Relaxed structures: HfZrSe6

Biaxial strain was applied to a sheet of HfZrSe6 in its plane. Positive strain is tensile. Only the atoms relaxed in the strained cells.

A sheet of HfZrSe6, +1% biaxial strain in its plane, relaxed in PBEsol (VASP):
8
Lattice="5.3911 0 0 0 3.7447 0 0 0 19.2648" pbc="T T F"
Se 2.241 0 6.585
Se 4.627 0 6.585
Hf 3.434 1.872 8.159
Se 0.739 1.872 9.096
Se 3.434 0 10.116
Zr 0.739 0 11.08
Se 1.927 1.872 12.677
Se 4.941 1.872 12.677

A sheet of HfZrSe6, +2% biaxial strain in its plane, relaxed in PBEsol (VASP):
8
Lattice="5.4445 0 0 0 3.7817 0 0 0 19.2648" pbc="T T F"
Se 2.277 0 6.607
Se 4.66 0 6.607
Hf 3.468 1.891 8.171
Se 0.746 1.891 9.095
Se 3.468 0 10.117
Zr 0.746 0 11.067
Se 1.933 1.891 12.654
Se 5.003 1.891 12.654

A sheet of HfZrSe6, +3% biaxial strain in its plane, relaxed in PBEsol (VASP):
8
Lattice="5.4979 0 0 0 3.8188 0 0 0 19.2648" pbc="T T F"
Se 2.312 0 6.629
Se 4.693 0 6.629
Hf 3.502 1.909 8.182
Se 0.753 1.909 9.095
Se 3.502 0 10.118
Zr 0.753 0 11.055
Se 1.939 1.909 12.632
Se 5.065 1.909 12.632
